Trigonal Cd3Hg3S2Se4 from first principles

This crystal was derived from Pb3Sn3S2Se4 (P-3m1; itself made from PbSe by substitution) by replacing Pb by Cd, then replacing Sn by Hg.

The geometry is from PBEsol (our DFT code, 420 eV cutoff) under symmetry constraints. Values from the hybrid HSE06 (our DFT code), the machine-learned potential PET-OMat-S and r2SCAN (our DFT code) follow a separate relaxation.

Computing times, on virtual CPUs of a shared AMD EPYC server
Method | k-points | One run
PBEsol (our DFT code) | 9×9×2 | 78 s on 1 CPU
TM (VASP) | 9×9×2 | not given
r2SCAN (our DFT code) | 9×9×2 | 68 s on 1 CPU
HSE06 (our DFT code) | 9×9×2 | 65 s on 12 CPUs
PET-OMat-S | n/a | under 1 s on 1 CPU
One run is the wall time to compute the 12-atom cell from scratch, at fixed geometry with those k-points, plus any analysis of its bands, orbitals and charges, which differs between methods.

A machine-learned potential finds that this structure, once disturbed, distorts and gains at least 71 meV per atom. The formation energy's elemental references include the S8 molecule. HSE06 tends to make a metal's bands too wide and its moments too large, so a GGA is often nearer to measurement. The density of states is a broadened average over interpolated bands, and can be 20% or more from the value at the Fermi level itself.

Trigonal, P-3m1 (No. 164), with a = 3.929 Å, c = 19.431 Å
S 2d (2/3, 1/3, 0.0780)
Se 2c (0, 0, 0.2406), 2d (1/3, 2/3, 0.4140)
Hg 2d (2/3, 1/3, 0.3276), 1b (0, 0, 1/2)
Cd 1a (0, 0, 0), 2d (1/3, 2/3, 0.1559)

Property | PBEsol | HSE06 | PET-OMat-S | r2SCAN
Formation energy (eV/atom) | −0.306 | −0.351 | −0.257 | −0.397
Volume per atom (Å³) | 21.65 | 22.36 | 23.15 | 22.43
Density of states within 0.4 eV of E_F (states/eV per atom) | 0.35 | 0.24 | n/a | 0.32
Highest phonon at Γ (cm⁻¹) | 244 | n/a | 228 | 256

It has no band gap in PBEsol. It has none in HSE06 either.

At 0 K, PBEsol finds it unstable, with imaginary vibration at the zone centre (down to 53i cm⁻¹).